Relaxed structures: CdTe

In CdTe, one Cd atom in 18 was replaced by Na, Si or Ta. All runs used one cell of 36 atoms, in which the atoms and the lattice relaxed.

Na substituting for Cd in CdTe (P63mc), 1 in 18, relaxed in r2SCAN:
{"group": "R3m", "cell": {"a": 13.911, "c": 22.868}, "sites": [["Cd", "3a", 0, 0, 0.1113], ["Cd", "3a", 0, 0, 0.7777], ["Cd", "9b", 0.1082, 0.5541, 0.2789], ["Cd", "9b", 0.1103, 0.5551, 0.6118], ["Cd", "9b", 0.1104, 0.2207, 0.2747], ["Cd", "18c", 0.0032, 0.3339, 0.445], ["Na", "3a", 0, 0, 0.4426], ["Te", "3a", 0, 0, 0.3132], ["Te", "3a", 0, 0, 0.6532], ["Te", "3a", 0, 0, 0.9863], ["Te", "9b", 0.1038, 0.5519, 0.1563], ["Te", "9b", 0.1095, 0.5547, 0.8172], ["Te", "9b", 0.111, 0.222, 0.8203], ["Te", "18c", 0.0006, 0.3319, 0.3204]]}

Na substituting for Cd in CdTe (P63mc), 1 in 18, relaxed in PBEsol:
{"group": "R3m", "cell": {"a": 13.764, "c": 22.634}, "sites": [["Cd", "3a", 0, 0, 0.1113], ["Cd", "3a", 0, 0, 0.7777], ["Cd", "9b", 0.108, 0.554, 0.2793], ["Cd", "9b", 0.1102, 0.5551, 0.6118], ["Cd", "9b", 0.1106, 0.2212, 0.2744], ["Cd", "18c", 0.0033, 0.334, 0.4451], ["Na", "3a", 0, 0, 0.4419], ["Te", "3a", 0, 0, 0.3124], ["Te", "3a", 0, 0, 0.6532], ["Te", "3a", 0, 0, 0.9862], ["Te", "9b", 0.1037, 0.5518, 0.1567], ["Te", "9b", 0.1093, 0.5547, 0.8169], ["Te", "9b", 0.111, 0.222, 0.8204], ["Te", "18c", 0.0007, 0.3316, 0.3205]]}

Na substituting for Cd in CdTe (P63mc), 1 in 18, relaxed in r2SCAN+D3(BJ)-ATM:
{"group": "R3m", "cell": {"a": 13.835, "c": 22.767}, "sites": [["Cd", "3a", 0, 0, 0.1112], ["Cd", "3a", 0, 0, 0.7778], ["Cd", "9b", 0.1084, 0.5542, 0.2789], ["Cd", "9b", 0.1102, 0.5551, 0.6117], ["Cd", "9b", 0.1104, 0.2208, 0.2746], ["Cd", "18c", 0.0033, 0.3338, 0.445], ["Na", "3a", 0, 0, 0.4422], ["Te", "3a", 0, 0, 0.3134], ["Te", "3a", 0, 0, 0.6534], ["Te", "3a", 0, 0, 0.9863], ["Te", "9b", 0.1047, 0.5524, 0.1563], ["Te", "9b", 0.1095, 0.5547, 0.8171], ["Te", "9b", 0.1111, 0.2221, 0.8204], ["Te", "18c", 0.0007, 0.3319, 0.3204]]}

Si substituting for Cd in CdTe (P63mc), 1 in 18, relaxed in r2SCAN:
{"group": "R3m", "cell": {"a": 13.891, "c": 22.863}, "sites": [["Cd", "3a", 0, 0, 0.112], ["Cd", "3a", 0, 0, 0.4442], ["Cd", "9b", 0.1105, 0.5552, 0.6127], ["Cd", "9b", 0.1109, 0.5554, 0.9446], ["Cd", "9b", 0.111, 0.5555, 0.2759], ["Cd", "18c", 0.0001, 0.3345, 0.4444], ["Si", "3a", 0, 0, 0.7771], ["Te", "3a", 0, 0, 0.3196], ["Te", "3a", 0, 0, 0.6499], ["Te", "3a", 0, 0, 0.9875], ["Te", "9b", 0.1103, 0.2207, 0.8212], ["Te", "9b", 0.1104, 0.5552, 0.1518], ["Te", "9b", 0.1107, 0.5554, 0.82], ["Te", "18c", 0.0004, 0.3325, 0.6532]]}

Si substituting for Cd in CdTe (P63mc), 1 in 18, relaxed in PBEsol:
{"group": "R3m", "cell": {"a": 13.755, "c": 22.603}, "sites": [["Cd", "3a", 0, 0, 0.1112], ["Cd", "3a", 0, 0, 0.7779], ["Cd", "9b", 0.1103, 0.5552, 0.2788], ["Cd", "9b", 0.1109, 0.5555, 0.9433], ["Cd", "9b", 0.1111, 0.2221, 0.9445], ["Cd", "18c", 0.0005, 0.3336, 0.4444], ["Si", "3a", 0, 0, 0.4442], ["Te", "3a", 0, 0, 0.3181], ["Te", "3a", 0, 0, 0.6534], ["Te", "3a", 0, 0, 0.9865], ["Te", "9b", 0.1107, 0.5553, 0.819], ["Te", "9b", 0.1107, 0.2214, 0.4873], ["Te", "9b", 0.1111, 0.5556, 0.4865], ["Te", "18c", 0.0001, 0.3327, 0.3198]]}

Si substituting for Cd in CdTe (P63mc), 1 in 18, relaxed in r2SCAN+D3(BJ)-ATM:
{"group": "R3m", "cell": {"a": 13.82, "c": 22.77}, "sites": [["Cd", "3a", 0, 0, 0.1109], ["Cd", "3a", 0, 0, 0.7784], ["Cd", "9b", 0.1103, 0.5552, 0.2793], ["Cd", "9b", 0.1108, 0.5554, 0.9426], ["Cd", "9b", 0.111, 0.5555, 0.6111], ["Cd", "18c", 0, 0.3344, 0.111], ["Si", "3a", 0, 0, 0.4435], ["Te", "3a", 0, 0, 0.3166], ["Te", "3a", 0, 0, 0.654], ["Te", "3a", 0, 0, 0.9864], ["Te", "9b", 0.1104, 0.5552, 0.8186], ["Te", "9b", 0.1105, 0.2209, 0.488], ["Te", "9b", 0.1108, 0.5554, 0.4867], ["Te", "18c", 0.0003, 0.3324, 0.3199]]}

Ta substituting for Cd in CdTe (P63mc), 1 in 18, spin-polarized, relaxed in r2SCAN:
{"group": "R3m", "cell": {"a": 13.92, "c": 22.751}, "sites": [["Cd", "3a", 0, 0, 0.1109], ["Cd", "3a", 0, 0, 0.7769], ["Cd", "9b", 0.1102, 0.2205, 0.2793], ["Cd", "9b", 0.1108, 0.2216, 0.9442], ["Cd", "9b", 0.111, 0.5555, 0.2772], ["Cd", "18c", 0.0026, 0.335, 0.7773], ["Ta", "3a", 0, 0, 0.4493], ["Te", "3a", 0, 0, 0.3279], ["Te", "3a", 0, 0, 0.6519], ["Te", "3a", 0, 0, 0.9863], ["Te", "9b", 0.1091, 0.2182, 0.4839], ["Te", "9b", 0.1107, 0.2214, 0.154], ["Te", "9b", 0.1107, 0.2215, 0.8192], ["Te", "18c", 0.0004, 0.3336, 0.6523]]}

Ta substituting for Cd in CdTe (P63mc), 1 in 18, spin-polarized, relaxed in PBEsol:
{"group": "R3m", "cell": {"a": 13.777, "c": 22.513}, "sites": [["Cd", "3a", 0, 0, 0.1108], ["Cd", "3a", 0, 0, 0.7767], ["Cd", "9b", 0.1101, 0.2202, 0.2792], ["Cd", "9b", 0.1108, 0.2216, 0.9442], ["Cd", "9b", 0.1109, 0.5554, 0.2773], ["Cd", "18c", 0.0026, 0.3351, 0.7773], ["Ta", "3a", 0, 0, 0.4495], ["Te", "3a", 0, 0, 0.3288], ["Te", "3a", 0, 0, 0.6517], ["Te", "3a", 0, 0, 0.9861], ["Te", "9b", 0.1087, 0.2174, 0.4838], ["Te", "9b", 0.1106, 0.2213, 0.154], ["Te", "9b", 0.1107, 0.2214, 0.8192], ["Te", "18c", 0.0001, 0.3331, 0.9856]]}

Ta substituting for Cd in CdTe (P63mc), 1 in 18, spin-polarized, relaxed in r2SCAN+D3(BJ)-ATM:
{"group": "R3m", "cell": {"a": 13.848, "c": 22.651}, "sites": [["Cd", "3a", 0, 0, 0.1099], ["Cd", "3a", 0, 0, 0.4442], ["Cd", "9b", 0.1101, 0.2202, 0.6126], ["Cd", "9b", 0.1108, 0.5554, 0.6104], ["Cd", "9b", 0.1108, 0.2216, 0.2775], ["Cd", "18c", 0.0026, 0.3351, 0.1106], ["Ta", "3a", 0, 0, 0.7828], ["Te", "3a", 0, 0, 0.3196], ["Te", "3a", 0, 0, 0.6613], ["Te", "3a", 0, 0, 0.985], ["Te", "9b", 0.1094, 0.2188, 0.8173], ["Te", "9b", 0.1107, 0.2214, 0.1526], ["Te", "9b", 0.1107, 0.2214, 0.4874], ["Te", "18c", 0.0004, 0.3336, 0.9857]]}
